Relaxed structures: InGaAs2

One point defect at a time was put into InGaAs2: In-on-Ga antisite; Li interstitial. The perfect cell has 32 atoms. Its lattice was held, and the atoms relaxed.

A neutral In-on-Ga antisite in InGaAs2 (P-4m2), 32-atom cell, relaxed in PBE (GPAW):
{"group": "I-42m", "cell": {"a": 11.925, "c": 11.985}, "sites": [["As", "8i", 0.1237, 0.1237, 0.1167], ["As", "8i", 0.1315, 0.1315, 0.6217], ["As", "16j", 0.1243, 0.3747, 0.3851], ["Ga", "2a", 0, 0, 0], ["Ga", "4c", 0, 0.5, 0], ["Ga", "8i", 0.2476, 0.2476, 0.0006], ["In", "2b", 0, 0, 0.5], ["In", "16j", 0.0001, 0.2521, 0.7516]]}

A neutral Li interstitial in InGaAs2 (P-4m2), 32-atom cell, relaxed in PBE (GPAW):
{"group": "I-42m", "cell": {"a": 11.925, "c": 11.985}, "sites": [["As", "8i", 0.1258, 0.1258, 0.3855], ["As", "8i", 0.1268, 0.1268, 0.8819], ["As", "16j", 0.1237, 0.3749, 0.6161], ["Ga", "8f", 0, 0.2535, 0], ["Ga", "8g", 0, 0.2502, 0.5], ["In", "4d", 0, 0.5, 0.25], ["In", "4e", 0, 0, 0.255], ["In", "8i", 0.2473, 0.2473, 0.2468], ["Li", "2a", 0, 0, 0]]}
